Li3GaI4 (I4/mmm)

Li3GaI4 was derived from Na3GaI4 (I4/mmm) by replacing Na by Li.

The geometry is from r2SCAN (our DFT code, 500 eV cutoff) under symmetry constraints. Single-point runs followed with the hybrid HSE06 (VASP). Values from PBEsol (our DFT code) follow a separate relaxation.

Computing times, on virtual CPUs of a shared AMD EPYC server
Method | k-points | One run
r2SCAN (our DFT code) | 5×5×5 | 33 s on 1 CPU
PBEsol (our DFT code) | 5×5×5 | 20 s on 1 CPU
r2SCAN (our DFT code, second run) | 5×5×5 | 44 s on 2 CPUs
HSE06 (VASP) | 3×3×3 | not given
HSE03 (VASP) | 3×3×3 | not given
One run is the wall time to compute the 8-atom cell from scratch, at fixed geometry with those k-points, plus any analysis of its bands, orbitals and charges, which differs between methods.

Spin-orbit coupling is left out of the properties listed below, though the crystal holds I. The formation energy's elemental references include the I2 molecule.

The crystal is tetragonal (I4/mmm). Its primitive cell in extended XYZ format, in Å:
8
Lattice="-3.1226 3.1226 6.1195 3.1226 -3.1226 6.1195 3.1226 3.1226 -6.1195" pbc="T T T"
Li 0 0 0
Li 0 3.123 3.06
Li 3.123 0 3.06
Ga 0 0 6.12
I 0 3.123 0
I 3.123 0 0
I 0 0 2.9
I 0 0 9.339

Li has 6 I at 2.90 to 3.13 Å; Ga has 6 I at 3.12 to 3.22 Å.

At 0 K, r2SCAN finds a vibration that is very soft or unstable, though PBEsol finds no imaginary vibration at the zone centre.

Property | r2SCAN | HSE06 | PBEsol
Band gap (eV) | 1.94 | 2.20 | 1.38
Formation energy (eV/atom) | −1.195 | n/a | −1.123
Volume per atom (Å³) | 29.83 | n/a | 28.02
Mean static permittivity | n/a | n/a | 26.3
Bulk modulus (GPa) | n/a | n/a | 21
Harmonic-mean electron mass (m_e) | 0.250 | n/a | 0.216

In r2SCAN the gap is direct; the valence edge is mainly I p and Ga s; the conduction edge is mainly Ga p. HLE16 in the program VASP disagrees on the harmonic-mean electron mass, giving 0.357 m_e.